InGaAs2N4 (P3m1)

InGaAs2N4 was derived from InGaAl2N4 (P3m1; itself made from AlN by substitution) by replacing Al by As.

How was it computed?
The geometry is from PBE (420 eV cutoff) under symmetry constraints. Values from the machine-learned potential PET-OMAD-S and r2SCAN follow a separate relaxation.

Computing times, on virtual CPUs of a shared Intel Xeon (Granite Rapids) server
Method | k-points | One run
PBE | 14×14×4 | 82 s on 1 CPU
r2SCAN | 14×14×4 | 69 s on 1 CPU
HSE06 | 8×8×2 | 1.7 min on 4 CPUs
PET-OMAD-S | n/a | under 1 s on 1 CPU
One run is the wall time to compute the 8-atom cell from scratch, at fixed geometry with those k-points, plus any analysis of its bands, orbitals and charges, which differs between methods.

A machine-learned potential finds that this structure, once disturbed, distorts and gains at least 138 meV per atom. The density of states is a broadened average over interpolated bands, and can be 20% or more from the value at the Fermi level itself.

Where are the atoms?
Trigonal, P3m1 (No. 156), with a = 3.646 Å, c = 9.901 Å
N 1b (1/3, 2/3, 0.473), 1a (0, 0, 0.175), 1b (1/3, 2/3, 0.949), 1a (0, 0, 0.694)
As 1a (0, 0, 0.500), 1a (0, 0, 0.980)
Ga 1b (1/3, 2/3, 0.744)
In 1b (1/3, 2/3, 0.245)

What does the calculation predict?
Property | Method and value
Formation energy (eV/atom) | PBE gives 0.464, PET-OMAD-S gives 0.358
Volume per atom (Å³) | PBE gives 14.25, PET-OMAD-S gives 13.66, r2SCAN gives 13.78
Bulk modulus (GPa) | PBE gives 109, PET-OMAD-S gives 124
Density of states at E_F (states/eV per atom) | PBE gives 0.13, r2SCAN gives 0.11
Shear modulus (GPa) | PBE gives 27, PET-OMAD-S gives 15
Highest phonon at Γ (cm⁻¹) | PBE gives 588, PET-OMAD-S gives 578, r2SCAN gives 634

It has no band gap in PBE.

What is known of its stability?
At 0 K, PBE finds no imaginary vibration at the zone centre, though PET-OMAD-S finds it unstable, with imaginary vibration in a supercell of 32 atoms (down to 313i cm⁻¹). In PBE it is unstable against its elements.